Relaxed structures: Zn2SiGeN4

Biaxial strain was applied to Zn2SiGeN4 in the (001) plane. Positive strain is tensile. Indices refer to the conventional cell of the ordered crystal (Pc). The atoms and the rest of the lattice relaxed, so that the only stress is the imposed one.

Zn2SiGeN4 (Pc), relaxed in PBEsol (VASP):
{"group": "Pc", "cell": {"a": 5.11, "b": 5.342, "c": 8.121, "beta": 128.86}, "sites": [["Ge", "2a", 0.626, 0.1743, 0.6257], ["N", "2a", 0.2326, 0.3118, 0.39], ["N", "2a", 0.5469, 0.159, 0.1496], ["N", "2a", 0.7566, 0.3627, 0.8597], ["N", "2a", 0.9655, 0.1882, 0.6012], ["Si", "2a", 0.8753, 0.3246, 0.375], ["Zn", "2a", 0.1247, 0.1701, 0.124], ["Zn", "2a", 0.3743, 0.338, 0.8747]]}

Zn2SiGeN4 (Pc), -2% biaxial strain in the (001) plane, relaxed in PBEsol (VASP):
{"group": "Pc", "cell": {"a": 5.007, "b": 5.235, "c": 8.134, "beta": 127.87}, "sites": [["Ge", "2a", 0.6249, 0.1742, 0.6256], ["N", "2a", 0.2359, 0.3092, 0.3904], ["N", "2a", 0.5483, 0.1636, 0.1503], ["N", "2a", 0.7565, 0.3577, 0.8594], ["N", "2a", 0.9672, 0.1908, 0.6005], ["Si", "2a", 0.8747, 0.3252, 0.3751], ["Zn", "2a", 0.1227, 0.1731, 0.124], ["Zn", "2a", 0.3719, 0.3344, 0.8747]]}

Zn2SiGeN4 (Pc), -1% biaxial strain in the (001) plane, relaxed in PBEsol (VASP):
{"group": "Pc", "cell": {"a": 5.058, "b": 5.289, "c": 8.126, "beta": 128.37}, "sites": [["Ge", "2a", 0.6255, 0.1743, 0.6257], ["N", "2a", 0.2342, 0.3107, 0.3902], ["N", "2a", 0.5475, 0.1612, 0.1499], ["N", "2a", 0.7564, 0.3603, 0.8595], ["N", "2a", 0.9663, 0.1894, 0.6008], ["Si", "2a", 0.875, 0.3249, 0.3751], ["Zn", "2a", 0.1238, 0.1716, 0.124], ["Zn", "2a", 0.3732, 0.3363, 0.8747]]}

Zn2SiGeN4 (Pc), +1% biaxial strain in the (001) plane, relaxed in PBEsol (VASP):
{"group": "Pc", "cell": {"a": 5.161, "b": 5.395, "c": 8.12, "beta": 129.33}, "sites": [["Ge", "2a", 0.6265, 0.1745, 0.6258], ["N", "2a", 0.2311, 0.3128, 0.3898], ["N", "2a", 0.5465, 0.1569, 0.1492], ["N", "2a", 0.7569, 0.365, 0.8599], ["N", "2a", 0.9648, 0.1873, 0.6016], ["Si", "2a", 0.8756, 0.3242, 0.375], ["Zn", "2a", 0.1255, 0.1686, 0.124], ["Zn", "2a", 0.3752, 0.3397, 0.8747]]}

Zn2SiGeN4 (Pc), +2% biaxial strain in the (001) plane, relaxed in PBEsol (VASP):
{"group": "Pc", "cell": {"a": 5.212, "b": 5.449, "c": 8.122, "beta": 129.78}, "sites": [["Ge", "2a", 0.6269, 0.1747, 0.6258], ["N", "2a", 0.2296, 0.3135, 0.3896], ["N", "2a", 0.5462, 0.1551, 0.1488], ["N", "2a", 0.7573, 0.3672, 0.8601], ["N", "2a", 0.9641, 0.1865, 0.6019], ["Si", "2a", 0.8758, 0.3238, 0.3749], ["Zn", "2a", 0.1261, 0.1673, 0.124], ["Zn", "2a", 0.3759, 0.3412, 0.8747]]}

Zn2SiGeN4 (Pc), +2% biaxial strain in the (001) plane, other dimensions held, relaxed in PBEsol (VASP):
{"group": "Pc", "cell": {"a": 5.212, "b": 5.449, "c": 8.185, "beta": 129.42}, "sites": [["Ge", "2a", 0.6266, 0.175, 0.6258], ["N", "2a", 0.2308, 0.3124, 0.3903], ["N", "2a", 0.5478, 0.1559, 0.1497], ["N", "2a", 0.7573, 0.3662, 0.8594], ["N", "2a", 0.9636, 0.1878, 0.601], ["Si", "2a", 0.8757, 0.3237, 0.375], ["Zn", "2a", 0.1253, 0.1681, 0.1241], ["Zn", "2a", 0.375, 0.3404, 0.8746]]}
